Relaxed structures from a DFT study of P on Zn's site in ZnTe (F-43m)

They can include metastable forms and reference structures, such as a clean host or a free molecule. Learned potentials proposed many of the starting structures, and made any amorphous part.

A periodic cell (PTe27Zn26, charge +1), relaxed in r2SCAN+rVV10:
54
Lattice="9.1221 0 -9.1221 0 9.1221 -9.1221 9.1221 9.1221 0" pbc="T T T"
Zn 15.162 15.18 -18.208
Te 10.572 10.595 -16.781
Te 13.636 13.625 -16.712
Te 16.56 16.688 -16.538
Zn 9.102 6.05 -15.151
Te 10.615 7.587 -13.663
Te 13.667 10.605 -13.682
Te 10.639 13.633 -13.704
Te 13.669 16.662 -13.669
Te 7.582 10.644 -13.641
Te 16.702 13.633 -13.646
Zn 12.174 6.094 -12.162
Zn 12.155 12.142 -12.157
Zn 9.137 15.193 -12.18
Zn 6.094 6.074 -12.13
Zn 9.117 9.127 -12.14
Te 10.808 16.691 -10.78
Te 4.594 10.649 -10.651
Te 10.637 4.579 -10.639
Te 7.596 7.599 -10.632
Te 13.674 7.592 -10.612
Te 10.632 10.639 -10.63
Te 16.741 10.657 -10.6
Te 13.698 13.64 -10.648
Te 7.617 13.721 -10.611
Zn 3.075 6.06 -9.119
Zn 9.12 6.101 -9.116
Zn 6.092 9.133 -9.114
Zn 12.146 9.126 -9.114
Zn 9.119 12.168 -9.113
P 9.087 18.122 -9.14
Zn 6.053 3.061 -9.043
Te 7.595 4.581 -7.593
Te 4.57 7.592 -7.612
Te 10.636 7.598 -7.594
Te 7.601 10.642 -7.597
Te 13.645 10.645 -7.583
Te 10.619 13.714 -7.611
Zn 9.044 3.041 -6.066
Zn 3.026 3.092 -6.09
Zn 6.074 6.098 -6.059
Zn 12.133 6.066 -6.089
Zn 3.026 9.056 -6.078
Zn 9.122 9.132 -6.086
Zn 6.068 12.139 -6.073
Zn 5.98 0.061 -5.977
Te 4.559 4.569 -4.554
Te 7.619 7.6 -4.556
Te 10.652 10.649 -4.587
Zn 3.121 0.066 -3.116
Zn 0.063 3.05 -3.05
Zn 6.098 3.099 -3.017
Zn 6.077 9.075 -3.027
Zn 3.039 3.036 -0.068

A periodic cell (PTe27Zn26, charge -1), relaxed in r2SCAN+rVV10:
54
Lattice="9.1221 0 -9.1221 0 9.1221 -9.1221 9.1221 9.1221 0" pbc="T T T"
Te 10.58 10.448 -16.797
Te 13.595 13.598 -16.761
Te 16.486 16.69 -16.442
Zn 9.093 6.121 -15.168
Zn 12.179 9.13 -15.19
Zn 15.176 12.187 -15.188
Te 10.603 13.592 -13.771
Te 10.632 7.619 -13.662
Te 13.704 10.624 -13.662
Te 7.557 10.675 -13.658
Te 16.704 13.659 -13.661
Te 13.631 16.698 -13.728
Zn 9.105 9.149 -12.157
Zn 12.179 12.187 -12.188
Zn 15.172 15.201 -12.187
Zn 12.162 6.123 -12.136
Zn 15.294 9.237 -12.06
Zn 18.1 12.125 -12.087
Te 10.946 16.679 -10.887
Te 10.608 4.564 -10.674
Te 7.579 7.599 -10.664
Te 4.596 10.685 -10.684
Te 13.703 13.656 -10.653
Te 13.686 7.635 -10.626
Te 10.626 10.676 -10.65
Te 7.632 13.805 -10.612
Te 16.873 10.539 -10.485
Zn 15.271 12.122 -9.258
Zn 3.08 6.123 -9.136
Zn 9.112 6.09 -9.128
Zn 6.09 9.15 -9.136
Zn 12.156 9.163 -9.117
Zn 9.12 12.217 -9.123
Zn 15.147 6.122 -9.047
P 0.487 8.254 -8.665
Te 7.571 4.561 -7.633
Te 4.592 7.617 -7.605
Te 10.623 7.62 -7.617
Te 7.595 10.677 -7.615
Te 13.641 10.732 -7.629
Te 10.611 13.774 -7.631
Zn 9.052 2.964 -6.184
Zn 2.996 3.137 -6.124
Zn 12.116 6.049 -6.124
Zn 6.118 6.123 -6.073
Zn 9.126 9.163 -6.081
Zn 5.919 0.124 -6.012
Te 4.554 4.607 -4.569
Te 10.61 10.737 -4.595
Te 7.618 7.641 -4.545
Zn 3.115 0.143 -3.198
Zn 9.198 6.121 -3.095
Zn 6.117 3.168 -3.014
Zn 2.942 2.973 -0.07

A periodic cell (PTe27Zn26, charge -1, net moment 2 μB), relaxed in r2SCAN+rVV10:
54
Lattice="9.1221 0 -9.1221 0 9.1221 -9.1221 9.1221 9.1221 0" pbc="T T T"
Te 10.514 10.533 -16.858
Te 13.62 13.633 -16.729
Te 16.432 16.682 -16.447
Zn 12.096 9.22 -15.271
Zn 15.178 12.182 -15.183
Zn 9.053 6.09 -15.131
Te 10.615 7.643 -13.696
Te 13.679 10.615 -13.686
Te 7.592 10.737 -13.651
Te 10.636 13.631 -13.747
Te 13.658 16.736 -13.702
Te 16.711 13.622 -13.62
Zn 12.134 6.137 -12.161
Zn 9.099 9.165 -12.168
Zn 12.181 12.181 -12.188
Zn 15.19 15.209 -12.172
Zn 15.272 9.225 -12.092
Zn 18.151 12.082 -12.044
Te 10.929 16.679 -10.932
Te 10.623 4.569 -10.662
Te 7.584 7.619 -10.658
Te 13.747 13.616 -10.652
Te 13.667 7.636 -10.641
Te 4.599 10.741 -10.646
Te 10.625 10.683 -10.645
Te 7.637 13.824 -10.606
Te 16.886 10.447 -10.479
Zn 3.117 6.084 -9.187
Zn 15.322 12.077 -9.209
Zn 12.063 3.01 -9.088
Zn 9.106 6.085 -9.137
Zn 15.12 6.111 -9.064
Zn 6.077 9.165 -9.14
Zn 12.152 9.162 -9.117
Zn 9.124 12.233 -9.12
P 9.51 16.907 -8.739
Te 7.584 4.566 -7.618
Te 4.55 7.639 -7.627
Te 10.623 7.617 -7.618
Te 7.6 10.684 -7.616
Te 13.641 10.729 -7.623
Te 10.625 13.777 -7.618
Zn 9.157 3.003 -6.183
Zn 3.007 3.147 -6.112
Zn 6.087 6.135 -6.106
Zn 12.137 6.084 -6.105
Zn 9.126 9.162 -6.088
Zn 5.946 0.188 -5.971
Te 4.554 4.627 -4.568
Te 7.606 7.635 -4.572
Te 10.618 10.73 -4.598
Zn 3.154 0.198 -3.168
Zn 9.184 6.11 -3.12
Zn 6.121 3.191 -3.002

A periodic cell (PTe27Zn26, charge -2, net moment 1 μB), relaxed in r2SCAN+rVV10 with forces of up to 0.11 eV/Å left:
54
Lattice="9.1221 0 -9.1221 0 9.1221 -9.1221 9.1221 9.1221 0" pbc="T T T"
Zn 12.014 12.103 -18.067
Te 10.432 10.442 -16.851
Te 13.642 13.641 -16.841
Te 15.956 16.323 -15.987
Zn 12.109 9.245 -15.257
Zn 12.217 15.119 -15.261
Zn 15.158 12.307 -15.187
Te 10.652 13.595 -13.764
Te 10.646 7.622 -13.729
Te 13.697 10.65 -13.732
Te 16.823 13.647 -13.687
Te 7.576 10.721 -13.622
Te 13.537 16.703 -13.564
Zn 9.188 15.143 -12.261
Zn 15.249 15.127 -12.251
Zn 12.141 6.067 -12.151
Zn 9.092 9.106 -12.194
Zn 12.166 12.126 -12.195
Zn 15.231 9.261 -12.142
Zn 18.047 12.112 -12.051
Te 10.757 16.638 -10.76
Te 7.575 7.58 -10.669
Te 13.718 7.631 -10.668
Te 10.639 10.604 -10.653
Te 13.743 13.6 -10.695
Te 7.641 13.718 -10.659
Te 10.621 4.521 -10.646
Te 4.53 10.696 -10.589
Te 16.815 10.471 -10.476
Zn 15.277 12.102 -9.182
Zn 12.263 15.14 -9.205
Zn 9.135 6.086 -9.15
Zn 6.097 9.15 -9.14
Zn 12.187 9.107 -9.1
Zn 9.129 12.168 -9.137
P 8.909 16.824 -8.886
Te 10.666 13.703 -7.659
Te 7.591 4.564 -7.614
Te 4.546 7.618 -7.631
Te 10.648 7.585 -7.595
Te 7.589 10.677 -7.6
Te 13.615 10.722 -7.596
Zn 0.295 6.739 -6.771
Zn 9.147 2.966 -6.184
Zn 6.096 6.138 -6.104
Zn 9.134 9.151 -6.102
Zn 2.974 3.101 -6.049
Zn 5.878 0.22 -5.891
Te 4.562 4.59 -4.572
Te 7.617 7.621 -4.557
Te 10.584 10.695 -4.541
Zn 3.012 0.123 -3.017
Zn 6.041 3.111 -2.973
Zn 6.789 6.808 -0.331

A periodic cell (PTe27Zn26, net moment 1 μB), relaxed in r2SCAN+rVV10:
54
Lattice="9.1221 0 -9.1221 0 9.1221 -9.1221 9.1221 9.1221 0" pbc="T T T"
Zn 12.089 12.086 -18.168
Zn 15.147 15.194 -18.173
Te 10.483 10.483 -16.872
Te 13.635 13.623 -16.701
Te 16.517 16.683 -16.503
Zn 12.084 9.173 -15.269
Zn 9.188 12.087 -15.261
Zn 15.194 12.159 -15.177
Zn 12.167 15.193 -15.181
Zn 9.11 6.093 -15.131
Te 10.64 7.623 -13.657
Te 13.649 10.617 -13.702
Te 10.649 13.628 -13.711
Te 7.619 10.703 -13.626
Te 16.726 13.639 -13.633
Te 13.705 16.688 -13.647
Zn 15.171 9.119 -12.174
Zn 12.175 12.162 -12.157
Zn 9.178 15.202 -12.193
Zn 6.115 6.074 -12.118
Zn 12.163 6.114 -12.134
Zn 9.119 9.143 -12.137
Zn 6.123 12.258 -12.106
Te 10.858 16.679 -10.822
Te 10.669 4.568 -10.599
Te 7.614 7.608 -10.615
Te 13.683 7.613 -10.602
Te 16.7 10.641 -10.64
Te 4.605 10.701 -10.608
Te 10.645 10.659 -10.617
Te 13.723 13.639 -10.628
Te 7.64 13.773 -10.586
Zn 3.107 6.088 -9.117
Zn 9.127 6.089 -9.098
Zn 6.093 9.142 -9.106
Zn 12.156 9.141 -9.095
Zn 9.13 12.194 -9.1
Zn 6.093 3.06 -9.029
Te 7.629 4.568 -7.555
Te 4.575 7.621 -7.585
Te 10.653 7.601 -7.575
Te 7.615 10.658 -7.583
Te 13.656 10.667 -7.558
Te 10.633 13.748 -7.597
Zn 3.032 3.121 -6.07
Zn 6.095 6.113 -6.057
Zn 9.136 9.142 -6.069
Zn 6.012 0.111 -5.934
Te 10.671 10.664 -4.565
Te 4.571 4.597 -4.533
Te 7.627 7.617 -4.538
Zn 3.173 0.104 -3.088
Zn 0.072 3.056 -3.008
P 8.702 8.554 -0.397

A periodic cell (PTe27Zn26, net moment 1 μB), relaxed in r2SCAN+rVV10:
54
Lattice="9.1221 0 -9.1221 0 9.1221 -9.1221 9.1221 9.1221 0" pbc="T T T"
Te 10.645 10.601 -16.728
Te 13.634 13.631 -16.736
Te 16.498 16.715 -16.498
Zn 15.187 12.164 -15.196
Zn 9.048 6.096 -15.14
Te 10.617 7.62 -13.68
Te 7.557 10.665 -13.656
Te 10.629 13.631 -13.729
Te 13.643 16.681 -13.717
Te 13.715 10.62 -13.649
Te 16.713 13.625 -13.64
Zn 12.145 6.115 -12.156
Zn 9.104 9.143 -12.155
Zn 12.168 12.162 -12.176
Zn 15.19 15.192 -12.174
Zn 15.284 9.175 -12.08
Zn 18.164 12.068 -12.084
Te 10.878 16.717 -10.857
Te 10.604 4.556 -10.68
Te 7.582 7.595 -10.659
Te 4.593 10.672 -10.684
Te 13.729 13.62 -10.652
Te 13.666 7.628 -10.64
Te 10.619 10.668 -10.647
Te 7.615 13.776 -10.627
Te 16.889 10.462 -10.474
Zn 3.112 6.089 -9.189
Zn 15.281 12.066 -9.197
Zn 9.108 6.078 -9.136
Zn 15.146 6.11 -9.091
Zn 6.09 9.146 -9.136
Zn 12.143 9.148 -9.125
Zn 9.119 12.217 -9.124
P 0.477 8.458 -8.651
Te 7.567 4.555 -7.638
Te 4.568 7.62 -7.624
Te 10.615 7.608 -7.627
Te 7.597 10.671 -7.621
Te 13.618 10.719 -7.628
Te 10.594 13.812 -7.649
Zn 9.036 3.038 -6.1
Zn 2.989 3.171 -6.131
Zn 6.093 6.114 -6.096
Zn 12.112 6.065 -6.129
Zn 9.12 9.15 -6.098
Zn 5.911 0.126 -6.008
Zn 3.076 9.12 -6.047
Te 4.549 4.611 -4.573
Te 7.607 7.628 -4.573
Te 10.616 10.72 -4.621
Zn 3.117 0.134 -3.205
Zn 9.155 6.113 -3.09
Zn 6.098 3.145 -3.029
Zn 3.023 3.044 -0.089

A periodic cell (PTe27Zn26, charge -1, net moment 2 μB), relaxed in r2SCAN+rVV10:
54
Lattice="9.1221 0 -9.1221 0 9.1221 -9.1221 9.1221 9.1221 0" pbc="T T T"
Zn 12.069 12.094 -18.2
Te 10.515 10.475 -16.87
Te 13.63 13.61 -16.73
Te 16.397 16.673 -16.383
Zn 12.118 9.206 -15.269
Zn 9.199 12.106 -15.313
Zn 15.199 12.175 -15.184
Zn 9.057 6.105 -15.114
Te 10.667 13.628 -13.752
Te 10.635 7.641 -13.682
Te 13.702 10.606 -13.686
Te 13.706 16.729 -13.695
Te 7.621 10.752 -13.641
Te 16.745 13.602 -13.612
Zn 6.116 6.084 -12.165
Zn 9.13 9.181 -12.16
Zn 12.208 12.181 -12.188
Zn 12.155 6.134 -12.147
Zn 15.281 9.199 -12.099
Zn 18.2 12.067 -12.041
Te 10.995 16.704 -10.965
Te 7.623 7.624 -10.653
Te 13.781 13.617 -10.65
Te 10.647 4.562 -10.647
Te 13.687 7.633 -10.624
Te 4.629 10.744 -10.647
Te 10.65 10.7 -10.631
Te 7.66 13.85 -10.606
Te 16.894 10.436 -10.485
Zn 6.228 2.964 -9.19
Zn 3.152 6.116 -9.213
Zn 9.142 6.096 -9.129
Zn 6.111 9.172 -9.141
Zn 12.181 9.178 -9.108
Zn 9.142 12.261 -9.117
Zn 15.133 6.107 -9.043
P 9.2 17.01 -9.026
Te 7.625 4.566 -7.614
Te 4.59 7.643 -7.625
Te 10.664 7.622 -7.61
Te 7.635 10.692 -7.616
Te 13.656 10.755 -7.61
Te 10.631 13.845 -7.637
Zn 3.017 3.206 -6.124
Zn 6.126 6.14 -6.104
Zn 12.178 6.088 -6.096
Zn 9.161 9.17 -6.088
Zn 5.959 0.222 -5.948
Te 4.584 4.644 -4.562
Te 7.642 7.642 -4.571
Te 10.662 10.745 -4.612
Zn 3.208 0.204 -3.194
Zn 9.235 6.128 -3.118
Zn 6.15 3.207 -2.988

A periodic cell (PTe27Zn26, charge -2, net moment 1 μB), relaxed in r2SCAN+rVV10 with forces of up to 0.14 eV/Å left:
54
Lattice="9.1221 0 -9.1221 0 9.1221 -9.1221 9.1221 9.1221 0" pbc="T T T"
Te 10.449 10.474 -16.862
Te 13.548 13.556 -16.737
Te 16.128 16.436 -16.133
Zn 12.114 9.244 -15.267
Zn 15.229 12.255 -15.139
Te 16.872 13.688 -13.752
Te 10.64 7.631 -13.732
Te 13.7 10.636 -13.716
Te 7.556 10.739 -13.664
Te 10.601 13.644 -13.721
Te 13.608 16.71 -13.647
Zn 15.283 15.134 -12.305
Zn 12.118 6.09 -12.177
Zn 9.063 9.132 -12.231
Zn 12.165 12.157 -12.215
Zn 9.199 15.267 -12.163
Zn 15.257 9.236 -12.11
Zn 18.025 12.109 -12.106
Te 10.597 4.533 -10.688
Te 7.57 7.596 -10.692
Te 13.647 7.632 -10.675
Te 10.593 10.648 -10.695
Te 13.786 13.61 -10.748
Te 10.83 16.695 -10.718
Te 4.567 10.7 -10.643
Te 7.605 13.828 -10.567
Te 16.85 10.478 -10.5
Zn 9.117 6.089 -9.169
Zn 15.307 12.106 -9.234
Zn 12.3 15.127 -9.249
Zn 11.996 2.951 -9.092
Zn 12.13 9.149 -9.143
Zn 6.082 9.15 -9.145
Zn 9.102 12.202 -9.141
Zn 15.04 6.125 -9.039
P 8.936 16.93 -8.745
Te 13.627 10.725 -7.658
Te 10.769 13.619 -7.688
Te 7.585 4.572 -7.632
Te 4.552 7.611 -7.633
Te 10.625 7.604 -7.622
Te 7.595 10.669 -7.611
Zn 0.617 6.743 -6.899
Zn 9.153 2.995 -6.189
Zn 6.101 6.141 -6.103
Zn 12.14 6.061 -6.098
Zn 9.14 9.164 -6.086
Zn 5.87 0.217 -5.972
Zn 3.042 3.057 -6.031
Te 4.576 4.603 -4.56
Te 7.617 7.631 -4.554
Te 10.623 10.678 -4.538
Zn 3.065 0.057 -3.062
Zn 6.112 3.169 -2.958

A periodic cell (PTe27Zn26, charge -3), relaxed in r2SCAN+rVV10 with forces of up to 0.12 eV/Å left:
54
Lattice="9.1221 0 -9.1221 0 9.1221 -9.1221 9.1221 9.1221 0" pbc="T T T"
Zn 12.088 12.14 -18.134
Zn 15.189 15.156 -18.131
Te 10.517 10.52 -16.882
Te 16.793 16.682 -16.755
Te 13.653 13.633 -16.653
Zn 6.234 9.122 -15.316
Zn 12.1 9.253 -15.26
Zn 9.326 12.134 -15.275
Zn 15.19 12.12 -15.144
Zn 12.139 15.136 -15.077
Zn 18.155 15.156 -15.142
Te 13.859 16.744 -13.838
Te 10.624 7.603 -13.686
Te 7.651 10.665 -13.716
Te 13.648 10.625 -13.633
Te 16.68 13.636 -13.599
Te 10.541 13.667 -13.647
Zn 6.132 12.172 -12.195
Zn 12.188 12.284 -12.175
Zn 12.164 6.146 -12.122
Zn 9.111 9.142 -12.143
Zn 15.272 9.262 -12.079
Zn 15.099 15.159 -12.101
Zn 9.051 3.016 -12.038
Te 11.481 16.409 -11.503
Te 10.649 4.586 -10.613
Te 7.58 7.586 -10.632
Te 13.72 7.608 -10.586
Te 10.66 10.639 -10.62
Te 4.619 10.737 -10.603
Te 7.551 13.598 -10.565
Te 16.888 10.523 -10.488
Te 13.646 13.684 -10.518
P 9.621 16.889 -9.59
Zn 15.284 12.146 -9.308
Zn 9.097 6.087 -9.06
Zn 6.019 9.083 -9.108
Zn 12.182 9.142 -9.06
Zn 9.105 12.108 -9.065
Zn 2.328 6.572 -8.874
Te 7.596 4.532 -7.573
Te 4.467 7.58 -7.594
Te 13.748 10.67 -7.612
Te 10.663 7.583 -7.54
Te 7.582 10.552 -7.543
Te 10.591 13.611 -7.519
Zn 3.094 3.054 -6.101
Zn 6.097 6.108 -6.076
Zn 9.15 9.081 -5.97
Te 10.636 10.744 -4.576
Te 4.563 4.582 -4.535
Te 7.601 7.587 -4.444
Zn 3.295 0.294 -3.251
Zn 8.839 6.606 -2.276

A periodic cell (PTe64Zn63, charge +1), relaxed in r2SCAN+rVV10:
128
Lattice="-12.1628 0 12.1628 0 12.1628 12.1628 -12.1628 12.1628 0" pbc="T T T"
Zn -6.069 6.067 0.01
Zn -3.074 3.062 0.068
Zn -9.126 6.099 3.039
Zn -6.075 9.116 3.049
Zn -9.123 12.095 3.044
Zn -3.129 0.039 3.131
Zn -6.102 3.068 3.054
Zn -0.073 3.055 3.07
Zn -3.055 6.1 3.058
Zn -12.164 9.089 3.081
Te -4.564 4.569 4.567
Te -7.602 7.604 4.561
Te -10.657 10.63 4.574
Te -13.7 13.68 4.593
Zn -6.086 0.011 6.086
Zn -9.109 3.068 6.061
Zn -3.052 3.07 6.106
Zn -12.155 6.066 6.095
Zn -6.079 6.096 6.085
Zn -0.009 6.064 6.067
Zn -15.205 9.111 6.099
Zn -9.115 9.115 6.087
Zn -3.044 9.119 6.081
Zn -6.087 12.143 6.077
Zn -12.167 12.16 6.105
Zn -9.126 15.185 6.079
Te -7.597 4.568 7.6
Te -10.644 7.6 7.603
Te -4.557 7.606 7.606
Te -13.687 10.636 7.607
Te -7.605 10.638 7.607
Te -16.723 13.686 7.605
Te -10.644 13.682 7.606
Te -13.682 16.733 7.616
Zn -9.037 0.045 9.039
Zn -12.098 3.062 9.088
Zn -6.057 3.071 9.112
Zn -15.198 6.074 9.131
Zn -9.107 6.099 9.109
Zn -3.033 6.104 9.13
Zn -18.23 9.112 9.123
Zn -12.161 9.125 9.125
Zn -6.083 9.118 9.119
Zn -3.053 12.108 9.117
Zn -15.203 12.167 9.124
Zn -9.125 12.163 9.126
Zn -12.164 15.205 9.127
Zn -6.087 15.189 9.123
Zn -9.119 18.223 9.117
Te -10.64 4.577 10.639
Te -13.686 7.599 10.64
Te -7.601 7.601 10.646
Te -16.721 10.637 10.64
Te -10.642 10.641 10.643
Te -19.734 13.682 10.628
Te -13.683 13.683 10.643
Te -7.605 13.683 10.646
Te -16.711 16.733 10.645
Te -10.644 16.725 10.646
Te -4.571 10.636 10.66
Te -13.671 19.786 10.656
Zn -9.095 3.055 12.093
Zn -12.163 6.105 12.162
Zn -6.098 6.062 12.156
Zn -21.245 9.09 12.166
Zn -15.201 9.125 12.165
Zn -9.125 9.125 12.161
Zn -3.082 9.091 12.167
Zn -18.221 12.161 12.161
Zn -12.163 12.166 12.163
Zn -6.104 12.162 12.168
Zn -15.199 15.205 12.162
Zn -9.126 15.207 12.165
Zn -12.162 18.242 12.166
P -12.167 24.271 12.162
Te -13.687 4.579 13.687
Te -16.723 7.601 13.682
Te -10.64 7.599 13.686
Te -19.752 10.633 13.671
Te -13.683 10.642 13.684
Te -7.606 10.637 13.688
Te -22.82 13.698 13.67
Te -16.721 13.682 13.683
Te -10.642 13.684 13.684
Te -4.587 13.682 13.702
Te -19.781 16.694 13.683
Te -13.681 16.724 13.683
Te -7.61 16.731 13.686
Te -16.745 19.736 13.696
Te -10.649 19.782 13.678
Te -13.811 22.759 13.81
Zn -9.134 6.068 15.194
Zn -12.165 9.125 15.201
Zn -6.102 9.11 15.205
Zn -15.2 12.164 15.201
Zn -9.124 12.167 15.203
Zn -18.248 15.184 15.201
Zn -12.161 15.206 15.201
Zn -15.211 18.221 15.209
Te -13.68 7.602 16.725
Te -16.719 10.639 16.721
Te -10.639 10.638 16.722
Te -19.785 13.659 16.706
Te -13.681 13.683 16.722
Te -7.602 13.687 16.725
Te -22.809 16.693 16.709
Te -16.733 16.7 16.728
Te -10.641 16.731 16.717
Te -19.774 19.736 16.72
Te -13.697 19.736 16.744
Te -16.755 22.776 16.755
Zn -9.125 9.111 18.228
Zn -12.16 12.163 18.224
Zn -15.204 15.188 18.241
Zn -18.248 18.227 18.244
Te -10.626 13.684 19.739
Te -22.795 19.737 19.747
Te -19.742 22.777 19.742
Te -13.672 10.639 19.759
Te -16.716 13.665 19.775
Te -19.765 16.7 19.759
Te -13.686 16.7 19.777
Te -16.722 19.739 19.769
Zn -12.163 9.094 21.247
Te -22.681 22.762 22.683
Te -13.678 13.706 22.812
Te -16.714 16.698 22.806
Te -19.748 19.737 22.795

A periodic cell (PTe64Zn63, charge -1, net moment 2 μB), relaxed in r2SCAN+rVV10:
128
Lattice="-12.1628 0 12.1628 0 12.1628 12.1628 -12.1628 12.1628 0" pbc="T T T"
Zn -6.091 3.068 3.042
Zn -9.129 6.102 3.033
Zn -3.14 0.124 3.141
Te -10.661 10.663 4.535
Te -4.561 4.581 4.568
Te -7.604 7.621 4.559
Te -13.673 13.739 4.582
Zn -9.12 3.068 6.072
Zn -3.035 3.08 6.104
Zn -12.172 6.046 6.13
Zn -6.074 6.114 6.088
Zn -15.202 9.119 6.088
Zn -9.148 9.151 6.059
Zn -18.24 12.167 6.084
Zn -12.174 12.171 6.068
Te -7.594 4.582 7.6
Te -10.644 7.61 7.599
Te -4.549 7.626 7.613
Te -13.685 10.647 7.602
Te -7.612 10.646 7.599
Te -16.72 13.697 7.604
Te -10.646 13.685 7.601
Te -13.678 16.756 7.625
Zn -9.018 0.126 9.024
Zn -6.057 3.081 9.126
Zn -9.134 6.085 9.126
Zn -18.237 9.119 9.123
Zn -12.168 9.125 9.123
Zn -6.084 9.145 9.129
Zn -15.206 12.171 9.119
Zn -9.124 12.174 9.123
Zn -12.16 15.213 9.12
Zn -15.163 18.318 9.16
Te -10.649 4.558 10.63
Te -13.682 7.601 10.643
Te -7.603 7.605 10.644
Te -16.723 10.647 10.64
Te -10.643 10.645 10.644
Te -4.563 10.663 10.638
Te -13.681 13.689 10.644
Te -7.601 13.686 10.646
Te -10.643 16.728 10.644
Te -16.698 16.757 10.645
Te -19.74 13.741 10.653
Te -13.647 19.836 10.678
Zn -9.177 3.037 12.207
Zn -18.192 6.043 12.152
Zn -12.162 6.064 12.163
Zn -6.106 6.065 12.17
Zn -15.202 9.125 12.157
Zn -9.123 9.124 12.166
Zn -3.107 9.119 12.185
Zn -18.256 12.171 12.151
Zn -12.162 12.171 12.163
Zn -6.072 12.172 12.178
Zn -15.205 15.214 12.165
Zn -9.119 15.213 12.162
Zn -12.151 18.264 12.173
P -11.641 23.026 12.68
Te -22.89 13.657 13.596
Te -13.694 4.558 13.675
Te -16.725 7.61 13.681
Te -10.643 7.601 13.682
Te -13.681 10.645 13.682
Te -7.603 10.645 13.687
Te -19.788 10.663 13.665
Te -16.724 13.685 13.679
Te -10.641 13.689 13.684
Te -4.574 13.733 13.671
Te -19.772 16.713 13.688
Te -13.68 16.729 13.681
Te -7.603 16.738 13.682
Te -16.756 19.732 13.699
Te -10.638 19.776 13.687
Te -13.931 22.724 13.902
Zn -12.118 3.035 15.147
Zn -21.352 12.246 15.136
Zn -15.198 6.085 15.191
Zn -9.121 6.081 15.203
Zn -18.265 9.15 15.179
Zn -12.158 9.124 15.202
Zn -6.089 9.124 15.205
Zn -15.201 12.174 15.201
Zn -9.118 12.172 15.207
Zn -18.253 15.197 15.21
Zn -12.163 15.214 15.206
Zn -15.207 18.237 15.214
Zn -12.202 21.257 15.244
Te -13.68 7.605 16.722
Te -16.725 10.646 16.713
Te -10.638 10.645 16.722
Te -19.768 13.666 16.718
Te -13.679 13.687 16.724
Te -7.598 13.689 16.727
Te -22.799 16.712 16.715
Te -16.723 16.708 16.73
Te -10.643 16.738 16.722
Te -19.762 19.761 16.726
Te -16.74 22.803 16.743
Te -13.693 19.714 16.774
Zn -12.154 6.064 18.217
Zn -15.193 9.145 18.242
Zn -9.119 9.124 18.237
Zn -18.239 12.17 18.248
Zn -21.276 15.196 18.233
Zn -18.241 18.236 18.245
Zn -12.147 12.172 18.253
Zn -15.205 15.196 18.263
Te -22.788 19.73 19.731
Te -19.745 22.804 19.748
Te -13.684 10.662 19.763
Te -16.706 13.659 19.781
Te -10.653 13.732 19.751
Te -19.755 16.706 19.763
Te -13.675 16.68 19.805
Te -16.72 19.757 19.767
Zn -12.138 9.119 21.218
Zn -18.224 15.194 21.282
Zn -21.272 18.234 21.28
Zn -15.201 18.232 21.286
Zn -15.119 12.248 21.368
Zn -12.247 15.114 21.393
Te -22.579 22.72 22.555
Te -16.681 16.678 22.811
Te -19.711 19.712 22.794
Te -13.519 13.499 22.968
Zn -15.093 15.113 24.241
Zn -21.239 21.254 24.287
